Relaxed structures: TiMoS2Se2

A uniaxial stress strained TiMoS2Se2 along [1-100]. Positive strain is tensile. The atoms and the rest of the lattice relaxed, so that the only stress is the imposed one.

TiMoS2Se2 (P3m1), -0.5% uniaxial strain along [1-100], relaxed in PBE+D3(BJ) (VASP):
{"group": "Cm", "cell": {"a": 5.662, "b": 3.29, "c": 12.194, "beta": 90.02}, "sites": [["Mo", "2a", 0.3333, 0, 0.2545], ["S", "2a", 0.1672, 0.5, 0.3775], ["S", "2a", 0.3327, 0, 0.8772], ["Se", "2a", 0.167, 0.5, 0.1158], ["Se", "2a", 0.3327, 0, 0.6175], ["Ti", "2a", 0.167, 0.5, 0.7575]]}

TiMoS2Se2 (P3m1), -1% uniaxial strain along [1-100], relaxed in PBE+D3(BJ) (VASP):
{"group": "Cm", "cell": {"a": 5.633, "b": 3.296, "c": 12.203, "beta": 90.04}, "sites": [["Mo", "2a", 0.3333, 0, 0.2545], ["S", "2a", 0.1677, 0.5, 0.3775], ["S", "2a", 0.3321, 0, 0.8772], ["Se", "2a", 0.1672, 0.5, 0.1158], ["Se", "2a", 0.3322, 0, 0.6175], ["Ti", "2a", 0.1675, 0.5, 0.7575]]}

TiMoS2Se2 (P3m1), -1.5% uniaxial strain along [1-100], relaxed in PBE+D3(BJ) (VASP):
{"group": "Cm", "cell": {"a": 5.605, "b": 3.301, "c": 12.212, "beta": 90.06}, "sites": [["Mo", "2a", 0.3332, 0, 0.2545], ["S", "2a", 0.1682, 0.5, 0.3776], ["S", "2a", 0.3315, 0, 0.8773], ["Se", "2a", 0.1675, 0.5, 0.1157], ["Se", "2a", 0.3316, 0, 0.6174], ["Ti", "2a", 0.168, 0.5, 0.7575]]}

TiMoS2Se2 (P3m1), -1.5% uniaxial strain along [1-100], other dimensions held, relaxed in PBE+D3(BJ) (VASP):
{"group": "Cm", "cell": {"a": 5.605, "b": 3.285, "c": 12.185, "beta": 90.0}, "sites": [["Mo", "2a", 0.3332, 0, 0.2545], ["S", "2a", 0.1675, 0.5, 0.3781], ["S", "2a", 0.3318, 0, 0.8777], ["Se", "2a", 0.1675, 0.5, 0.1153], ["Se", "2a", 0.3322, 0, 0.617], ["Ti", "2a", 0.1678, 0.5, 0.7574]]}
